Relaxed structures: SbVSe4

Biaxial strain was applied to SbVSe4 in the (11-20) plane. Positive strain is tensile. Indices refer to the conventional cell of the ordered crystal (P-6m2). The atoms and the rest of the lattice relaxed, so that the only stress is the imposed one.

SbVSe4 (P-6m2), +1% biaxial strain in the (11-20) plane, spin-polarized, relaxed in PBE+D3(BJ) (GPAW):
{"group": "Amm2", "cell": {"a": 12.953, "b": 3.453, "c": 6.067}, "sites": [["Sb", "2a", 0, 0, 0.0001], ["Se", "4c", 0.1478, 0, 0.6682], ["Se", "4c", 0.3801, 0, 0.9987], ["V", "2b", 0.5, 0, 0.6661]]}

SbVSe4 (P-6m2), +2% biaxial strain in the (11-20) plane, spin-polarized, relaxed in PBE+D3(BJ) (GPAW):
{"group": "Amm2", "cell": {"a": 13.081, "b": 3.438, "c": 6.127}, "sites": [["Sb", "2a", 0, 0, 0.0006], ["Se", "4c", 0.1463, 0, 0.6703], ["Se", "4c", 0.3813, 0, 0.9968], ["V", "2b", 0.5, 0, 0.665]]}

SbVSe4 (P-6m2), +3% biaxial strain in the (11-20) plane, spin-polarized, relaxed in PBE+D3(BJ) (GPAW):
{"group": "Amm2", "cell": {"a": 13.209, "b": 3.425, "c": 6.187}, "sites": [["Sb", "2a", 0, 0, 0.0005], ["Se", "4c", 0.1449, 0, 0.6718], ["Se", "4c", 0.3824, 0, 0.9957], ["V", "2b", 0.5, 0, 0.6645]]}

SbVSe4 (P-6m2), +3% biaxial strain in the (11-20) plane, other dimensions held, spin-polarized, relaxed in PBE+D3(BJ) (GPAW):
{"group": "Amm2", "cell": {"a": 13.209, "b": 3.468, "c": 6.187}, "sites": [["Sb", "2a", 0, 0, 0.0003], ["Se", "4c", 0.1442, 0, 0.6699], ["Se", "4c", 0.3828, 0, 0.9973], ["V", "2b", 0.5, 0, 0.6654]]}
